Relaxed structures: Cd4SSe2Te

Biaxial strain was applied to Cd4SSe2Te in the (001) plane. Positive strain is tensile. Indices refer to the conventional cell of the ordered crystal (Pm). The atoms and the rest of the lattice relaxed, so that the only stress is the imposed one.

Cd4SSe2Te (Pm), relaxed in r2SCAN (VASP):
{"group": "Pm", "cell": {"a": 7.132, "b": 4.369, "c": 7.571, "beta": 90.0}, "sites": [["Cd", "1a", 0.4959, 0, 0.3481], ["Cd", "1a", 0.9996, 0, 0.6756], ["Cd", "1b", 0.0264, 0.5, 0.1568], ["Cd", "1b", 0.4775, 0.5, 0.8195], ["S", "1b", 0.1187, 0.5, 0.8264], ["Se", "1a", 0.1243, 0, 0.3397], ["Se", "1a", 0.6236, 0, 0.6737], ["Te", "1b", 0.6305, 0.5, 0.1602]]}

Cd4SSe2Te (Pm), relaxed in SCAN (VASP):
{"group": "Pm", "cell": {"a": 7.115, "b": 4.34, "c": 7.556, "beta": 90.07}, "sites": [["Cd", "1a", 0.4974, 0, 0.6526], ["Cd", "1a", 0.9998, 0, 0.3248], ["Cd", "1b", 0.0251, 0.5, 0.8404], ["Cd", "1b", 0.4764, 0.5, 0.1826], ["S", "1b", 0.1176, 0.5, 0.171], ["Se", "1a", 0.1258, 0, 0.6587], ["Se", "1a", 0.6243, 0, 0.3278], ["Te", "1b", 0.6301, 0.5, 0.8421]]}

Cd4SSe2Te (Pm), relaxed in LDA (CP2K):
{"group": "Pm", "cell": {"a": 7.034, "b": 4.299, "c": 7.441, "beta": 90.01}, "sites": [["Cd", "1a", 0.4958, 0, 0.349], ["Cd", "1a", 0.999, 0, 0.6746], ["Cd", "1b", 0.0259, 0.5, 0.1568], ["Cd", "1b", 0.4771, 0.5, 0.8195], ["S", "1b", 0.1187, 0.5, 0.8258], ["Se", "1a", 0.125, 0, 0.3392], ["Se", "1a", 0.6241, 0, 0.6746], ["Te", "1b", 0.631, 0.5, 0.1605]]}

Cd4SSe2Te (Pm), -2% biaxial strain in the (001) plane, relaxed in r2SCAN (VASP):
{"group": "Pm", "cell": {"a": 6.99, "b": 4.282, "c": 7.74, "beta": 90.17}, "sites": [["Cd", "1a", 0.0027, 0, 0.3221], ["Cd", "1a", 0.4976, 0, 0.6532], ["Cd", "1b", 0.029, 0.5, 0.8412], ["Cd", "1b", 0.4797, 0.5, 0.1818], ["S", "1b", 0.1166, 0.5, 0.1664], ["Se", "1a", 0.1207, 0, 0.6535], ["Se", "1a", 0.6225, 0, 0.3345], ["Te", "1b", 0.6278, 0.5, 0.8473]]}

Cd4SSe2Te (Pm), -2% biaxial strain in the (001) plane, relaxed in PBEsol (VASP):
{"group": "Pm", "cell": {"a": 6.932, "b": 4.244, "c": 7.672, "beta": 90.18}, "sites": [["Cd", "1a", 0.0028, 0, 0.3221], ["Cd", "1a", 0.498, 0, 0.6531], ["Cd", "1b", 0.0291, 0.5, 0.8416], ["Cd", "1b", 0.4789, 0.5, 0.1815], ["S", "1b", 0.1161, 0.5, 0.1666], ["Se", "1a", 0.1208, 0, 0.6537], ["Se", "1a", 0.6225, 0, 0.334], ["Te", "1b", 0.6282, 0.5, 0.8475]]}

Cd4SSe2Te (Pm), -2% biaxial strain in the (001) plane, relaxed in LDA (CP2K):
{"group": "Pm", "cell": {"a": 6.894, "b": 4.213, "c": 7.61, "beta": 90.19}, "sites": [["Cd", "1a", 0.0019, 0, 0.3226], ["Cd", "1a", 0.4974, 0, 0.6528], ["Cd", "1b", 0.0286, 0.5, 0.8408], ["Cd", "1b", 0.4793, 0.5, 0.1821], ["S", "1b", 0.1165, 0.5, 0.1665], ["Se", "1a", 0.1213, 0, 0.6536], ["Se", "1a", 0.623, 0, 0.3341], ["Te", "1b", 0.6285, 0.5, 0.8475]]}

Cd4SSe2Te (Pm), -1% biaxial strain in the (001) plane, relaxed in r2SCAN (VASP):
{"group": "Pm", "cell": {"a": 7.061, "b": 4.325, "c": 7.655, "beta": 90.08}, "sites": [["Cd", "1a", 0.0011, 0, 0.3233], ["Cd", "1a", 0.4969, 0, 0.6525], ["Cd", "1b", 0.0278, 0.5, 0.8422], ["Cd", "1b", 0.4784, 0.5, 0.1811], ["S", "1b", 0.1176, 0.5, 0.17], ["Se", "1a", 0.1227, 0, 0.6569], ["Se", "1a", 0.623, 0, 0.3304], ["Te", "1b", 0.6292, 0.5, 0.8436]]}

Cd4SSe2Te (Pm), -1% biaxial strain in the (001) plane, relaxed in PBEsol (VASP):
{"group": "Pm", "cell": {"a": 7.002, "b": 4.288, "c": 7.586, "beta": 90.08}, "sites": [["Cd", "1a", 0.0014, 0, 0.3237], ["Cd", "1a", 0.4971, 0, 0.652], ["Cd", "1b", 0.0277, 0.5, 0.843], ["Cd", "1b", 0.4778, 0.5, 0.1805], ["S", "1b", 0.1173, 0.5, 0.1705], ["Se", "1a", 0.1227, 0, 0.6575], ["Se", "1a", 0.6232, 0, 0.3295], ["Te", "1b", 0.6295, 0.5, 0.8434]]}

Cd4SSe2Te (Pm), -1% biaxial strain in the (001) plane, relaxed in LDA (CP2K):
{"group": "Pm", "cell": {"a": 6.964, "b": 4.256, "c": 7.524, "beta": 90.09}, "sites": [["Cd", "1a", 0.0004, 0, 0.3241], ["Cd", "1a", 0.4966, 0, 0.6518], ["Cd", "1b", 0.0271, 0.5, 0.8421], ["Cd", "1b", 0.4782, 0.5, 0.1812], ["S", "1b", 0.1176, 0.5, 0.1704], ["Se", "1a", 0.1232, 0, 0.6573], ["Se", "1a", 0.6236, 0, 0.3296], ["Te", "1b", 0.6298, 0.5, 0.8434]]}

Cd4SSe2Te (Pm), +1% biaxial strain in the (001) plane, relaxed in r2SCAN (VASP):
{"group": "Pm", "cell": {"a": 7.204, "b": 4.413, "c": 7.488, "beta": 90.08}, "sites": [["Cd", "1a", 0.4951, 0, 0.3484], ["Cd", "1a", 0.9983, 0, 0.6747], ["Cd", "1b", 0.0251, 0.5, 0.1561], ["Cd", "1b", 0.4765, 0.5, 0.8199], ["S", "1b", 0.1198, 0.5, 0.8231], ["Se", "1a", 0.1259, 0, 0.3365], ["Se", "1a", 0.6242, 0, 0.6775], ["Te", "1b", 0.6317, 0.5, 0.1639]]}

Cd4SSe2Te (Pm), +1% biaxial strain in the (001) plane, relaxed in PBEsol (VASP):
{"group": "Pm", "cell": {"a": 7.144, "b": 4.374, "c": 7.42, "beta": 90.09}, "sites": [["Cd", "1a", 0.4953, 0, 0.3489], ["Cd", "1a", 0.9984, 0, 0.6744], ["Cd", "1b", 0.0251, 0.5, 0.1553], ["Cd", "1b", 0.4758, 0.5, 0.8204], ["S", "1b", 0.1195, 0.5, 0.8224], ["Se", "1a", 0.1261, 0, 0.336], ["Se", "1a", 0.6244, 0, 0.6785], ["Te", "1b", 0.632, 0.5, 0.164]]}

Cd4SSe2Te (Pm), +1% biaxial strain in the (001) plane, relaxed in LDA (CP2K):
{"group": "Pm", "cell": {"a": 7.105, "b": 4.342, "c": 7.359, "beta": 90.1}, "sites": [["Cd", "1a", 0.4949, 0, 0.3495], ["Cd", "1a", 0.9976, 0, 0.6735], ["Cd", "1b", 0.0247, 0.5, 0.1559], ["Cd", "1b", 0.4762, 0.5, 0.8201], ["S", "1b", 0.1197, 0.5, 0.8222], ["Se", "1a", 0.1266, 0, 0.3359], ["Se", "1a", 0.6247, 0, 0.6787], ["Te", "1b", 0.6323, 0.5, 0.1643]]}

Cd4SSe2Te (Pm), +2% biaxial strain in the (001) plane, relaxed in r2SCAN (VASP):
{"group": "Pm", "cell": {"a": 7.275, "b": 4.456, "c": 7.408, "beta": 90.15}, "sites": [["Cd", "1a", 0.4942, 0, 0.3486], ["Cd", "1a", 0.997, 0, 0.6739], ["Cd", "1b", 0.024, 0.5, 0.1555], ["Cd", "1b", 0.4757, 0.5, 0.8202], ["S", "1b", 0.1208, 0.5, 0.8199], ["Se", "1a", 0.1273, 0, 0.3334], ["Se", "1a", 0.6248, 0, 0.6811], ["Te", "1b", 0.6328, 0.5, 0.1675]]}

Cd4SSe2Te (Pm), +2% biaxial strain in the (001) plane, relaxed in PBEsol (VASP):
{"group": "Pm", "cell": {"a": 7.214, "b": 4.417, "c": 7.339, "beta": 90.17}, "sites": [["Cd", "1a", 0.4947, 0, 0.349], ["Cd", "1a", 0.997, 0, 0.6736], ["Cd", "1b", 0.0239, 0.5, 0.1549], ["Cd", "1b", 0.4748, 0.5, 0.8205], ["S", "1b", 0.1204, 0.5, 0.8193], ["Se", "1a", 0.1277, 0, 0.333], ["Se", "1a", 0.6249, 0, 0.6822], ["Te", "1b", 0.6332, 0.5, 0.1674]]}

Cd4SSe2Te (Pm), +2% biaxial strain in the (001) plane, relaxed in SCAN (VASP):
{"group": "Pm", "cell": {"a": 7.255, "b": 4.428, "c": 7.385, "beta": 90.31}, "sites": [["Cd", "1a", 0.4999, 0, 0.3489], ["Cd", "1a", 0.9975, 0, 0.6722], ["Cd", "1b", 0.0237, 0.5, 0.1554], ["Cd", "1b", 0.4707, 0.5, 0.8205], ["S", "1b", 0.1174, 0.5, 0.8195], ["Se", "1a", 0.1302, 0, 0.3337], ["Se", "1a", 0.6241, 0, 0.6835], ["Te", "1b", 0.6331, 0.5, 0.1663]]}

Cd4SSe2Te (Pm), +2% biaxial strain in the (001) plane, relaxed in LDA (CP2K):
{"group": "Pm", "cell": {"a": 7.175, "b": 4.385, "c": 7.279, "beta": 90.19}, "sites": [["Cd", "1a", 0.4941, 0, 0.3497], ["Cd", "1a", 0.9962, 0, 0.6727], ["Cd", "1b", 0.0236, 0.5, 0.1552], ["Cd", "1b", 0.4753, 0.5, 0.8204], ["S", "1b", 0.1207, 0.5, 0.8188], ["Se", "1a", 0.128, 0, 0.3327], ["Se", "1a", 0.6252, 0, 0.6825], ["Te", "1b", 0.6334, 0.5, 0.1679]]}

Cd4SSe2Te (Pm), +2% biaxial strain in the (001) plane, other dimensions held, relaxed in r2SCAN (VASP):
{"group": "Pm", "cell": {"a": 7.275, "b": 4.456, "c": 7.572, "beta": 90.0}, "sites": [["Cd", "1a", 0.495, 0, 0.3482], ["Cd", "1a", 0.9988, 0, 0.6745], ["Cd", "1b", 0.0242, 0.5, 0.1564], ["Cd", "1b", 0.4774, 0.5, 0.8203], ["S", "1b", 0.1203, 0.5, 0.824], ["Se", "1a", 0.1261, 0, 0.3364], ["Se", "1a", 0.6238, 0, 0.6764], ["Te", "1b", 0.6309, 0.5, 0.1639]]}

Cd4SSe2Te (Pm), +2% biaxial strain in the (001) plane, other dimensions held, relaxed in PBEsol (VASP):
{"group": "Pm", "cell": {"a": 7.214, "b": 4.417, "c": 7.502, "beta": 90.01}, "sites": [["Cd", "1a", 0.4951, 0, 0.3485], ["Cd", "1a", 0.999, 0, 0.6744], ["Cd", "1b", 0.024, 0.5, 0.1557], ["Cd", "1b", 0.477, 0.5, 0.8208], ["S", "1b", 0.1203, 0.5, 0.8235], ["Se", "1a", 0.1261, 0, 0.3359], ["Se", "1a", 0.624, 0, 0.6771], ["Te", "1b", 0.6311, 0.5, 0.1641]]}

Cd4SSe2Te (Pm), +2% biaxial strain in the (001) plane, other dimensions held, relaxed in LDA (CP2K):
{"group": "Pm", "cell": {"a": 7.175, "b": 4.385, "c": 7.441, "beta": 90.01}, "sites": [["Cd", "1a", 0.4948, 0, 0.3489], ["Cd", "1a", 0.9981, 0, 0.6737], ["Cd", "1b", 0.0238, 0.5, 0.1565], ["Cd", "1b", 0.4772, 0.5, 0.8202], ["S", "1b", 0.1203, 0.5, 0.8234], ["Se", "1a", 0.1267, 0, 0.3359], ["Se", "1a", 0.6242, 0, 0.6772], ["Te", "1b", 0.6314, 0.5, 0.1641]]}
